Relaxed structures: Zr5Sn3Si

One point defect at a time was put into Zr5Sn3Si: Sn-on-Si antisite; Sn vacancy; Si-on-Sn antisite. The perfect cell has 36 atoms. Its lattice was held, and the atoms relaxed.

A neutral Sn-on-Si antisite in Zr5Sn3Si (P63/mcm), 36-atom cell, relaxed in r2SCAN:
{"group": "P-31m", "cell": {"a": 8.675, "c": 11.754}, "sites": [["Si", "1b", 0, 0, 0.5], ["Si", "2e", 0, 0, 0.2519], ["Sn", "1a", 0, 0, 0], ["Sn", "6k", 0, 0.3898, 0.8762], ["Sn", "6k", 0, 0.3954, 0.3768], ["Zr", "2c", "1/3", "2/3", 0], ["Zr", "2d", "1/3", "2/3", 0.5], ["Zr", "4h", "1/3", "2/3", 0.2502], ["Zr", "6k", 0, 0.2585, 0.6243], ["Zr", "6k", 0, 0.2694, 0.1333]]}

A neutral Sn-on-Si antisite in Zr5Sn3Si (P63/mcm), 36-atom cell, relaxed in PBEsol:
{"group": "P-31m", "cell": {"a": 8.593, "c": 11.627}, "sites": [["Si", "1b", 0, 0, 0.5], ["Si", "2e", 0, 0, 0.2518], ["Sn", "1a", 0, 0, 0], ["Sn", "6k", 0, 0.3885, 0.8763], ["Sn", "6k", 0, 0.3942, 0.377], ["Zr", "2c", "1/3", "2/3", 0], ["Zr", "2d", "1/3", "2/3", 0.5], ["Zr", "4h", "1/3", "2/3", 0.2502], ["Zr", "6k", 0, 0.2598, 0.6246], ["Zr", "6k", 0, 0.2708, 0.1331]]}

A neutral Sn vacancy in Zr5Sn3Si (P63/mcm), 36-atom cell, relaxed in r2SCAN:
{"group": "Amm2", "cell": {"a": 11.754, "b": 15.026, "c": 8.675}, "sites": [["Si", "4c", 0.1199, 0, 0.002], ["Si", "4c", 0.3776, 0, 0.9944], ["Sn", "2a", 0, 0, 0.606], ["Sn", "4c", 0.2536, 0, 0.3953], ["Sn", "4d", 0, 0.1965, 0.1975], ["Sn", "4e", 0.5, 0.1974, 0.1965], ["Sn", "8f", 0.2524, 0.1975, 0.803], ["Zr", "2a", 0, 0, 0.2628], ["Zr", "2b", 0.5, 0, 0.2562], ["Zr", "4c", 0.243, 0, 0.745], ["Zr", "4d", 0, 0.1308, 0.8694], ["Zr", "4e", 0.5, 0.1307, 0.8724], ["Zr", "8f", 0.1258, 0.1669, 0.5013], ["Zr", "8f", 0.2488, 0.1279, 0.1271], ["Zr", "8f", 0.3761, 0.1646, 0.4994]]}

A neutral Sn vacancy in Zr5Sn3Si (P63/mcm), 36-atom cell, relaxed in PBEsol:
{"group": "Amm2", "cell": {"a": 11.627, "b": 14.883, "c": 8.593}, "sites": [["Si", "4c", 0.1222, 0, 0.0016], ["Si", "4c", 0.3773, 0, 0.9967], ["Sn", "2a", 0, 0, 0.6069], ["Sn", "4c", 0.252, 0, 0.3935], ["Sn", "4d", 0, 0.1962, 0.1972], ["Sn", "4e", 0.5, 0.1969, 0.1949], ["Sn", "8f", 0.2522, 0.1969, 0.8041], ["Zr", "2a", 0, 0, 0.2626], ["Zr", "2b", 0.5, 0, 0.2601], ["Zr", "4c", 0.2454, 0, 0.7425], ["Zr", "4d", 0, 0.1307, 0.8694], ["Zr", "4e", 0.5, 0.1298, 0.869], ["Zr", "8f", 0.126, 0.1669, 0.5015], ["Zr", "8f", 0.2495, 0.1291, 0.1284], ["Zr", "8f", 0.3762, 0.1638, 0.4996]]}

A neutral Si-on-Sn antisite in Zr5Sn3Si (P63/mcm), 36-atom cell, relaxed in r2SCAN:
{"group": "Amm2", "cell": {"a": 11.754, "b": 15.026, "c": 8.675}, "sites": [["Si", "2b", 0.5, 0, 0.6032], ["Si", "4c", 0.1274, 0, 0.9974], ["Si", "4c", 0.3806, 0, 0.0054], ["Sn", "2a", 0, 0, 0.605], ["Sn", "4c", 0.247, 0, 0.3948], ["Sn", "4d", 0, 0.1972, 0.1977], ["Sn", "4e", 0.5, 0.1966, 0.1944], ["Sn", "8f", 0.2509, 0.1981, 0.8035], ["Zr", "2a", 0, 0, 0.2559], ["Zr", "2b", 0.5, 0, 0.2729], ["Zr", "4c", 0.2592, 0, 0.7416], ["Zr", "4d", 0, 0.1283, 0.8709], ["Zr", "4e", 0.5, 0.1254, 0.8594], ["Zr", "8f", 0.1254, 0.1668, 0.5007], ["Zr", "8f", 0.2514, 0.1283, 0.1288], ["Zr", "8f", 0.3771, 0.1617, 0.502]]}

A neutral Si-on-Sn antisite in Zr5Sn3Si (P63/mcm), 36-atom cell, relaxed in PBEsol:
{"group": "Amm2", "cell": {"a": 11.627, "b": 14.883, "c": 8.593}, "sites": [["Si", "2b", 0.5, 0, 0.604], ["Si", "4c", 0.1271, 0, 0.9973], ["Si", "4c", 0.38, 0, 0.0057], ["Sn", "2a", 0, 0, 0.6064], ["Sn", "4c", 0.2473, 0, 0.3938], ["Sn", "4d", 0, 0.1966, 0.1971], ["Sn", "4e", 0.5, 0.1959, 0.1936], ["Sn", "8f", 0.2509, 0.1975, 0.8041], ["Zr", "2a", 0, 0, 0.2573], ["Zr", "2b", 0.5, 0, 0.2738], ["Zr", "4c", 0.2592, 0, 0.7404], ["Zr", "4d", 0, 0.1292, 0.8702], ["Zr", "4e", 0.5, 0.1259, 0.8587], ["Zr", "8f", 0.1255, 0.1668, 0.5007], ["Zr", "8f", 0.251, 0.129, 0.1296], ["Zr", "8f", 0.3771, 0.1619, 0.5019]]}
